Relaxed structures: BaAg2

In BaAg2, one Ag atom in 16 was replaced by Li, Zn or In. All runs used one cell of 24 atoms, in which the atoms and the lattice relaxed.

BaAg2 (Cmmm), relaxed in PBEsol:
{"group": "Cmmm", "cell": {"a": 4.788, "b": 8.3, "c": 4.278}, "sites": [["Ag", "4i", 0, 0.3334, 0], ["Ba", "2d", 0, 0, 0.5]]}

BaAg2 (Cmmm), relaxed in HSE06:
{"group": "Cmmm", "cell": {"a": 4.916, "b": 8.524, "c": 4.414}, "sites": [["Ag", "4i", 0, 0.3334, 0], ["Ba", "2d", 0, 0, 0.5]]}

BaAg2 (Cmmm), relaxed in HSE12:
{"group": "Cmmm", "cell": {"a": 4.922, "b": 8.534, "c": 4.413}, "sites": [["Ag", "4i", 0, 0.3334, 0], ["Ba", "2d", 0, 0, 0.5]]}

Li substituting for Ag in BaAg2 (Cmmm), 1 in 16, relaxed in PBEsol:
{"group": "Fmm2", "cell": {"a": 9.574, "b": 17.185, "c": 16.597}, "sites": [["Ag", "4a", 0, 0, 0.3302], ["Ag", "4a", 0, 0, 0.6664], ["Ag", "4a", 0, 0, 0.8335], ["Ag", "8b", 0.25, 0.25, 0.0834], ["Ag", "8b", 0.25, 0.25, 0.417], ["Ag", "8c", 0, 0.2446, 0.1664], ["Ag", "8c", 0, 0.2458, 0.3332], ["Ag", "8d", 0.2453, 0, 0.0847], ["Ag", "8d", 0.2493, 0, 0.4168], ["Ba", "8c", 0, 0.1249, 0.5011], ["Ba", "8c", 0, 0.1263, 0.996], ["Ba", "16e", 0.2425, 0.1263, 0.7515], ["Li", "4a", 0, 0, 0.167]]}

Li substituting for Ag in BaAg2 (Cmmm), 1 in 16, relaxed in r2SCAN:
{"group": "Fmm2", "cell": {"a": 9.698, "b": 17.637, "c": 16.81}, "sites": [["Ag", "4a", 0, 0, 0.3302], ["Ag", "4a", 0, 0, 0.6664], ["Ag", "4a", 0, 0, 0.8335], ["Ag", "8b", 0.25, 0.25, 0.0834], ["Ag", "8b", 0.25, 0.25, 0.417], ["Ag", "8c", 0, 0.2453, 0.1664], ["Ag", "8c", 0, 0.2466, 0.3332], ["Ag", "8d", 0.2452, 0, 0.0847], ["Ag", "8d", 0.2494, 0, 0.4168], ["Ba", "8c", 0, 0.1251, 0.5009], ["Ba", "8c", 0, 0.1262, 0.9964], ["Ba", "16e", 0.2434, 0.1261, 0.7514], ["Li", "4a", 0, 0, 0.1669]]}

Li substituting for Ag in BaAg2 (Cmmm), 1 in 16, relaxed in HSE06:
{"group": "Fmm2", "cell": {"a": 9.833, "b": 17.732, "c": 17.049}, "sites": [["Ag", "4a", 0, 0, 0.3297], ["Ag", "4a", 0, 0, 0.6665], ["Ag", "4a", 0, 0, 0.8334], ["Ag", "8b", 0.25, 0.25, 0.0834], ["Ag", "8b", 0.25, 0.25, 0.417], ["Ag", "8c", 0, 0.2455, 0.1664], ["Ag", "8c", 0, 0.2465, 0.3332], ["Ag", "8d", 0.2446, 0, 0.0849], ["Ag", "8d", 0.2495, 0, 0.4168], ["Ba", "8c", 0, 0.125, 0.501], ["Ba", "8c", 0, 0.1263, 0.9963], ["Ba", "16e", 0.2431, 0.1262, 0.7514], ["Li", "4a", 0, 0, 0.1669]]}

Li substituting for Ag in BaAg2 (Cmmm), 1 in 16, relaxed in HSE12:
{"group": "Fmm2", "cell": {"a": 9.845, "b": 17.734, "c": 17.072}, "sites": [["Ag", "4a", 0, 0, 0.3299], ["Ag", "4a", 0, 0, 0.6666], ["Ag", "4a", 0, 0, 0.8335], ["Ag", "8b", 0.25, 0.25, 0.0834], ["Ag", "8b", 0.25, 0.25, 0.417], ["Ag", "8c", 0, 0.2455, 0.1664], ["Ag", "8c", 0, 0.2464, 0.3332], ["Ag", "8d", 0.2449, 0, 0.0849], ["Ag", "8d", 0.2496, 0, 0.4167], ["Ba", "8c", 0, 0.1251, 0.501], ["Ba", "8c", 0, 0.1263, 0.9963], ["Ba", "16e", 0.2431, 0.1262, 0.7514], ["Li", "4a", 0, 0, 0.1669]]}

Zn substituting for Ag in BaAg2 (Cmmm), 1 in 16, relaxed in PBEsol:
{"group": "Fmm2", "cell": {"a": 9.556, "b": 17.116, "c": 16.558}, "sites": [["Ag", "4a", 0, 0, 0.3272], ["Ag", "4a", 0, 0, 0.6649], ["Ag", "4a", 0, 0, 0.8334], ["Ag", "8b", 0.25, 0.25, 0.0833], ["Ag", "8b", 0.25, 0.25, 0.4167], ["Ag", "8c", 0, 0.2477, 0.1666], ["Ag", "8c", 0, 0.2484, 0.3333], ["Ag", "8d", 0.2409, 0, 0.0864], ["Ag", "8d", 0.2473, 0, 0.4176], ["Ba", "8c", 0, 0.1246, 0.5004], ["Ba", "8c", 0, 0.1256, 0.9984], ["Ba", "16e", 0.247, 0.1254, 0.7506], ["Zn", "4a", 0, 0, 0.1666]]}

Zn substituting for Ag in BaAg2 (Cmmm), 1 in 16, relaxed in r2SCAN:
{"group": "Fmm2", "cell": {"a": 9.673, "b": 17.581, "c": 16.759}, "sites": [["Ag", "4a", 0, 0, 0.3269], ["Ag", "4a", 0, 0, 0.6648], ["Ag", "4a", 0, 0, 0.8333], ["Ag", "8b", 0.25, 0.25, 0.0833], ["Ag", "8b", 0.25, 0.25, 0.4167], ["Ag", "8c", 0, 0.2484, 0.1666], ["Ag", "8c", 0, 0.249, 0.3334], ["Ag", "8d", 0.2404, 0, 0.0866], ["Ag", "8d", 0.2472, 0, 0.4177], ["Ba", "8c", 0, 0.1245, 0.5003], ["Ba", "8c", 0, 0.1254, 0.9988], ["Ba", "16e", 0.2478, 0.1252, 0.7505], ["Zn", "4a", 0, 0, 0.1665]]}

Zn substituting for Ag in BaAg2 (Cmmm), 1 in 16, relaxed in HSE06:
{"group": "Fmm2", "cell": {"a": 9.819, "b": 17.638, "c": 17.02}, "sites": [["Ag", "4a", 0, 0, 0.3275], ["Ag", "4a", 0, 0, 0.665], ["Ag", "4a", 0, 0, 0.8333], ["Ag", "8b", 0.25, 0.25, 0.0833], ["Ag", "8b", 0.25, 0.25, 0.4167], ["Ag", "8c", 0, 0.2478, 0.1667], ["Ag", "8c", 0, 0.2486, 0.3333], ["Ag", "8d", 0.2413, 0, 0.0863], ["Ag", "8d", 0.2476, 0, 0.4175], ["Ba", "8c", 0, 0.1247, 0.5004], ["Ba", "8c", 0, 0.1257, 0.9985], ["Ba", "16e", 0.2472, 0.1254, 0.7505], ["Zn", "4a", 0, 0, 0.1666]]}

Zn substituting for Ag in BaAg2 (Cmmm), 1 in 16, relaxed in HSE12:
{"group": "Fmm2", "cell": {"a": 9.832, "b": 17.627, "c": 17.044}, "sites": [["Ag", "4a", 0, 0, 0.3275], ["Ag", "4a", 0, 0, 0.6651], ["Ag", "4a", 0, 0, 0.8333], ["Ag", "8b", 0.25, 0.25, 0.0833], ["Ag", "8b", 0.25, 0.25, 0.4167], ["Ag", "8c", 0, 0.2478, 0.1667], ["Ag", "8c", 0, 0.2486, 0.3333], ["Ag", "8d", 0.2414, 0, 0.0863], ["Ag", "8d", 0.2476, 0, 0.4175], ["Ba", "8c", 0, 0.1247, 0.5004], ["Ba", "8c", 0, 0.1257, 0.9985], ["Ba", "16e", 0.2471, 0.1254, 0.7505], ["Zn", "4a", 0, 0, 0.1666]]}

In substituting for Ag in BaAg2 (Cmmm), 1 in 16, relaxed in PBEsol:
{"group": "Fmm2", "cell": {"a": 9.626, "b": 17.085, "c": 16.661}, "sites": [["Ag", "4a", 0, 0, 0.1657], ["Ag", "4a", 0, 0, 0.3335], ["Ag", "4a", 0, 0, 0.8331], ["Ag", "8b", 0.25, 0.25, 0.0835], ["Ag", "8b", 0.25, 0.25, 0.4169], ["Ag", "8c", 0, 0.2423, 0.6664], ["Ag", "8c", 0, 0.2452, 0.8333], ["Ag", "8d", 0.2485, 0, 0.9171], ["Ag", "8d", 0.2493, 0, 0.5835], ["Ba", "8c", 0, 0.1251, 0.0013], ["Ba", "8c", 0, 0.1266, 0.4956], ["Ba", "16e", 0.2416, 0.1263, 0.2515], ["In", "4a", 0, 0, 0.6666]]}

In substituting for Ag in BaAg2 (Cmmm), 1 in 16, relaxed in r2SCAN:
{"group": "Fmm2", "cell": {"a": 9.736, "b": 17.607, "c": 16.863}, "sites": [["Ag", "4a", 0, 0, 0.1657], ["Ag", "4a", 0, 0, 0.3334], ["Ag", "4a", 0, 0, 0.8329], ["Ag", "8b", 0.25, 0.25, 0.0833], ["Ag", "8b", 0.25, 0.25, 0.4169], ["Ag", "8c", 0, 0.2452, 0.6665], ["Ag", "8c", 0, 0.247, 0.8334], ["Ag", "8d", 0.2484, 0, 0.9172], ["Ag", "8d", 0.2494, 0, 0.5835], ["Ba", "8c", 0, 0.125, 0.0009], ["Ba", "8c", 0, 0.1266, 0.4966], ["Ba", "16e", 0.2438, 0.1263, 0.2513], ["In", "4a", 0, 0, 0.6664]]}

In substituting for Ag in BaAg2 (Cmmm), 1 in 16, relaxed in HSE06:
{"group": "Fmm2", "cell": {"a": 9.877, "b": 17.667, "c": 17.104}, "sites": [["Ag", "4a", 0, 0, 0.1655], ["Ag", "4a", 0, 0, 0.3333], ["Ag", "4a", 0, 0, 0.832], ["Ag", "8b", 0.25, 0.25, 0.0834], ["Ag", "8b", 0.25, 0.25, 0.4168], ["Ag", "8c", 0, 0.2447, 0.6665], ["Ag", "8c", 0, 0.247, 0.8334], ["Ag", "8d", 0.248, 0, 0.9174], ["Ag", "8d", 0.2483, 0, 0.5839], ["Ba", "8c", 0, 0.1249, 0.001], ["Ba", "8c", 0, 0.1264, 0.4967], ["Ba", "16e", 0.244, 0.126, 0.2512], ["In", "4a", 0, 0, 0.6663]]}

In substituting for Ag in BaAg2 (Cmmm), 1 in 16, relaxed in HSE12:
{"group": "Fmm2", "cell": {"a": 9.888, "b": 17.662, "c": 17.127}, "sites": [["Ag", "4a", 0, 0, 0.1655], ["Ag", "4a", 0, 0, 0.3333], ["Ag", "4a", 0, 0, 0.8319], ["Ag", "8b", 0.25, 0.25, 0.0834], ["Ag", "8b", 0.25, 0.25, 0.4167], ["Ag", "8c", 0, 0.2447, 0.6666], ["Ag", "8c", 0, 0.247, 0.8334], ["Ag", "8d", 0.2479, 0, 0.9174], ["Ag", "8d", 0.2481, 0, 0.5839], ["Ba", "8c", 0, 0.1249, 0.0011], ["Ba", "8c", 0, 0.1263, 0.4968], ["Ba", "16e", 0.2442, 0.1259, 0.2512], ["In", "4a", 0, 0, 0.6663]]}
